Computed properties of CuIrS2 (P2/m)

The starting structure is a calculated one from the Alexandria database (agm003137430).

Method
HSE06: hybrid DFT (VASP), gave the structure
r2SCAN: meta-GGA DFT (VASP), relaxed for itself
MACE-MPA-0: machine-learned potential, relaxed for itself
MVS: meta-GGA DFT (VASP), at the HSE06 geometry

Computing times, on virtual CPUs of a shared Intel Xeon server
Method | k-points | One run
HSE06 (VASP) | 3×4×3 | 13 min on 16 CPUs
r2SCAN (VASP) | 7×11×7 | 4.7 min on 12 CPUs
MVS (VASP) | 7×11×7 | 22 min on 6 CPUs
MACE-MPA-0 | n/a | under 1 s on 1 CPU
One run is the wall time to compute the 8-atom cell from scratch, at fixed geometry with those k-points, plus any analysis of its bands, orbitals and charges, which differs between methods. Semilocal runs correct the energies, forces and stresses of HSE06 (VASP) for a coarse k-mesh, and a single run's time leaves them out.

Spin-orbit coupling is left out of the properties listed below, though the crystal holds Ir. The formation energy's elemental references include the S8 molecule. MVS is the meta-GGA “made very simple”, a forerunner of SCAN. The HSE06 k-mesh is coarse, which can put its gap about 0.05 eV off.

Structure
The crystal is monoclinic (P2/m). Its primitive cell in fractional coordinates:
a, b, c = 6.261, 3.573, 6.271 Å; α, β, γ = 90°, 105.26°, 90°
S 0.1901 0 0.7167
S 0.8099 0 0.2833
S 0.1983 0.5 0.226
S 0.8017 0.5 0.774
Cu 0.4471 0 0.2039
Cu 0.5529 0 0.7961
Ir 0 0 0
Ir 0 0.5 0.5

Stability
At 0 K, MACE-MPA-0 finds no imaginary vibration in a supercell of 64 atoms.

Properties
Method | Band gap (eV) | Formation energy (eV/atom) | Volume per atom (Å³) | Bulk modulus (GPa)
HSE06 | 1.10 | −0.434 | 16.92 | n/a
r2SCAN | 0.19 | −0.353 | 16.84 | n/a
MACE-MPA-0 | n/a | −0.253 | 17.15 | 107
MVS | 0.66 | n/a | n/a | n/a

In HSE06 the conduction edge is mainly Ir d.